Relaxed structures: Rb3WO3F3

In Rb3WO3F3, a fraction x of the Rb atoms was replaced by Cs. Every composition used one cell of 10 atoms with 3 of these sites, and the atoms and the lattice relaxed.

Rb3WO3F3 (R3), relaxed in LDA (VASP):
{"group": "R3", "cell": {"a": 6.345, "c": 15.244}, "sites": [["F", "9b", 0.1317, 0.7199, 0.324], ["O", "9b", 0.0529, 0.4566, 0.47], ["Rb", "3a", 0, 0, 0.0013], ["Rb", "3a", 0, 0, 0.243], ["Rb", "3a", 0, 0, 0.5016], ["W", "3a", 0, 0, 0.752]]}

Rb3WO3F3 (R3), relaxed in mBEEF (VASP):
{"group": "R3", "cell": {"a": 6.538, "c": 15.88}, "sites": [["F", "9b", 0.1383, 0.7274, 0.3265], ["O", "9b", 0.0623, 0.4673, 0.4684], ["Rb", "3a", 0, 0, 0.2419], ["Rb", "3a", 0, 0, 0.502], ["Rb", "3a", 0, 0, 0.999], ["W", "3a", 0, 0, 0.7523]]}

CsRb2WO3F3 (R3), relaxed in LDA (VASP):
{"group": "R3", "cell": {"a": 6.404, "c": 15.426}, "sites": [["Cs", "3a", 0, 0, 0.9956], ["F", "9b", 0.1528, 0.7455, 0.3255], ["O", "9b", 0.0546, 0.464, 0.4707], ["Rb", "3a", 0, 0, 0.2408], ["Rb", "3a", 0, 0, 0.5025], ["W", "3a", 0, 0, 0.7525]]}

CsRb2WO3F3 (R3), relaxed in r2SCAN (our DFT code):
{"group": "R3", "cell": {"a": 6.543, "c": 15.91}, "sites": [["Cs", "3a", 0, 0, 0.9946], ["F", "9b", 0.1638, 0.7564, 0.3275], ["O", "9b", 0.0588, 0.4795, 0.4692], ["Rb", "3a", 0, 0, 0.2402], ["Rb", "3a", 0, 0, 0.5024], ["W", "3a", 0, 0, 0.7527]]}

CsRb2WO3F3 (R3), relaxed in mBEEF (VASP):
{"group": "R3", "cell": {"a": 6.612, "c": 16.094}, "sites": [["Cs", "3a", 0, 0, 0.9947], ["F", "9b", 0.1614, 0.754, 0.3278], ["O", "9b", 0.0631, 0.479, 0.4687], ["Rb", "3a", 0, 0, 0.2404], ["Rb", "3a", 0, 0, 0.5025], ["W", "3a", 0, 0, 0.7526]]}

Cs3WO3F3 (R3), relaxed in LDA (VASP):
{"group": "R3", "cell": {"a": 6.603, "c": 15.855}, "sites": [["Cs", "3a", 0, 0, 0.2436], ["Cs", "3a", 0, 0, 0.4973], ["Cs", "3a", 0, 0, 0.9981], ["F", "9b", 0.1471, 0.7286, 0.3278], ["O", "9b", 0.0613, 0.4722, 0.4685], ["W", "3a", 0, 0, 0.752]]}

Cs3WO3F3 (R3), relaxed in mBEEF (VASP):
{"group": "R3", "cell": {"a": 6.835, "c": 16.645}, "sites": [["Cs", "3a", 0, 0, 0.2425], ["Cs", "3a", 0, 0, 0.4982], ["Cs", "3a", 0, 0, 0.9969], ["F", "9b", 0.1559, 0.7379, 0.3305], ["O", "9b", 0.0713, 0.4851, 0.4662], ["W", "3a", 0, 0, 0.7521]]}
